Relaxed structures: GaN

In GaN, one N atom in 16 was replaced by C, P or S. All runs used one cell of 32 atoms, in which the atoms and the lattice relaxed.

C substituting for N in GaN (F-43m), 1 in 16, relaxed in PBEsol (VASP):
{"group": "I-43m", "cell": {"a": 9.015}, "sites": [["C", "2a", 0, 0, 0], ["Ga", "8c", 0.1249, 0.1249, 0.1249], ["Ga", "24g", 0.1244, 0.1244, 0.6257], ["N", "6b", 0, 0, 0.5], ["N", "24g", 0.0003, 0.2514, 0.2514]]}

P substituting for N in GaN (F-43m), 1 in 16, relaxed in PBEsol (VASP):
{"group": "I-43m", "cell": {"a": 9.11}, "sites": [["Ga", "8c", 0.1404, 0.1404, 0.1404], ["Ga", "24g", 0.1222, 0.1222, 0.6255], ["N", "6b", 0, 0, 0.5], ["N", "24g", 0.0005, 0.2551, 0.2551], ["P", "2a", 0, 0, 0]]}

S substituting for N in GaN (F-43m), 1 in 16, relaxed in PBEsol (VASP):
{"group": "I-43m", "cell": {"a": 9.127}, "sites": [["Ga", "8c", 0.1451, 0.1451, 0.1451], ["Ga", "24g", 0.1229, 0.1229, 0.6255], ["N", "6b", 0, 0, 0.5], ["N", "24g", 0.0003, 0.2537, 0.7463], ["S", "2a", 0, 0, 0]]}
